Relaxed structures: Cs3AuGe4

In Cs3AuGe4, every Au atom was replaced by Cu or Ag. Each began in the structure of Cs3AuGe4, and the atoms and the lattice relaxed within its symmetry.

Cs3AuGe4 (Pmmn), relaxed in LDA (SIESTA):
{"group": "Pmmn", "origin": 2, "cell": {"a": 6.872, "b": 12.638, "c": 6.086}, "sites": [["Au", "2b", 0.25, 0.75, 0.694], ["Cs", "2a", 0.25, 0.25, 0.4386], ["Cs", "4e", 0.25, 0.0142, 0.8377], ["Ge", "4e", 0.25, 0.6407, 0.3301], ["Ge", "4f", 0.0502, 0.75, 0.0602]]}

Cs3CuGe4 (Pmmn), relaxed in PBEsol (GPAW):
{"group": "Pmmn", "origin": 2, "cell": {"a": 7.095, "b": 13.045, "c": 5.896}, "sites": [["Cs", "2a", 0.25, 0.25, 0.4439], ["Cs", "4e", 0.25, 0.0145, 0.8466], ["Cu", "2b", 0.25, 0.75, 0.6972], ["Ge", "4e", 0.25, 0.6478, 0.3444], ["Ge", "4f", 0.0622, 0.75, 0.0508]]}

Cs3CuGe4 (Pmmn), relaxed in LDA (SIESTA):
{"group": "Pmmn", "origin": 2, "cell": {"a": 6.881, "b": 12.694, "c": 5.841}, "sites": [["Cs", "2a", 0.25, 0.25, 0.4455], ["Cs", "4e", 0.25, 0.0148, 0.8443], ["Cu", "2b", 0.25, 0.75, 0.6963], ["Ge", "4e", 0.25, 0.6448, 0.3437], ["Ge", "4f", 0.0565, 0.75, 0.0495]]}

Cs3AgGe4 (Pmmn), relaxed in PBEsol (GPAW):
{"group": "Pmmn", "origin": 2, "cell": {"a": 7.069, "b": 12.946, "c": 6.197}, "sites": [["Ag", "2b", 0.25, 0.75, 0.6964], ["Cs", "2a", 0.25, 0.25, 0.4349], ["Cs", "4e", 0.25, 0.0151, 0.841], ["Ge", "4e", 0.25, 0.6446, 0.3321], ["Ge", "4f", 0.0577, 0.75, 0.0629]]}

Cs3AgGe4 (Pmmn), relaxed in LDA (SIESTA):
{"group": "Pmmn", "origin": 2, "cell": {"a": 6.855, "b": 12.594, "c": 6.14}, "sites": [["Ag", "2b", 0.25, 0.75, 0.6946], ["Cs", "2a", 0.25, 0.25, 0.4362], ["Cs", "4e", 0.25, 0.0146, 0.8369], ["Ge", "4e", 0.25, 0.6412, 0.3302], ["Ge", "4f", 0.0514, 0.75, 0.0615]]}
